Relaxed structures: InGaSSe

Biaxial strain was applied to InGaSSe in the (0001) plane. Positive strain is tensile. The atoms and the rest of the lattice relaxed, so that the only stress is the imposed one.

InGaSSe (P3m1), +1.5% biaxial strain in the (0001) plane, relaxed in PBE+D3(BJ) (VASP):
{"group": "P3m1", "cell": {"a": 3.87, "c": 15.972}, "sites": [["Ga", "1c", "2/3", "1/3", 0.1756], ["Ga", "1c", "2/3", "1/3", 0.3294], ["In", "1a", 0, 0, 0.6657], ["In", "1a", 0, 0, 0.8403], ["S", "1a", 0, 0, 0.3891], ["S", "1c", "2/3", "1/3", 0.9152], ["Se", "1a", 0, 0, 0.105], ["Se", "1c", "2/3", "1/3", 0.5797]]}

InGaSSe (P3m1), +3% biaxial strain in the (0001) plane, relaxed in PBE+D3(BJ) (VASP):
{"group": "P3m1", "cell": {"a": 3.927, "c": 15.814}, "sites": [["Ga", "1c", "2/3", "1/3", 0.1749], ["Ga", "1c", "2/3", "1/3", 0.3304], ["In", "1a", 0, 0, 0.6647], ["In", "1a", 0, 0, 0.8413], ["S", "1a", 0, 0, 0.3886], ["S", "1c", "2/3", "1/3", 0.9148], ["Se", "1a", 0, 0, 0.1053], ["Se", "1c", "2/3", "1/3", 0.5799]]}

InGaSSe (P3m1), +4.5% biaxial strain in the (0001) plane, relaxed in PBE+D3(BJ) (VASP):
{"group": "P3m1", "cell": {"a": 3.984, "c": 15.628}, "sites": [["Ga", "1c", "2/3", "1/3", 0.174], ["Ga", "1c", "2/3", "1/3", 0.3316], ["In", "1a", 0, 0, 0.6636], ["In", "1a", 0, 0, 0.8425], ["S", "1a", 0, 0, 0.3883], ["S", "1c", "2/3", "1/3", 0.9146], ["Se", "1a", 0, 0, 0.1054], ["Se", "1c", "2/3", "1/3", 0.5799]]}

InGaSSe (P3m1), +4.5% biaxial strain in the (0001) plane, other dimensions held, relaxed in PBE+D3(BJ) (VASP):
{"group": "P3m1", "cell": {"a": 3.984, "c": 16.117}, "sites": [["Ga", "1c", "2/3", "1/3", 0.1757], ["Ga", "1c", "2/3", "1/3", 0.3293], ["In", "1a", 0, 0, 0.666], ["In", "1a", 0, 0, 0.8403], ["S", "1a", 0, 0, 0.385], ["S", "1c", "2/3", "1/3", 0.9108], ["Se", "1a", 0, 0, 0.1086], ["Se", "1c", "2/3", "1/3", 0.5843]]}
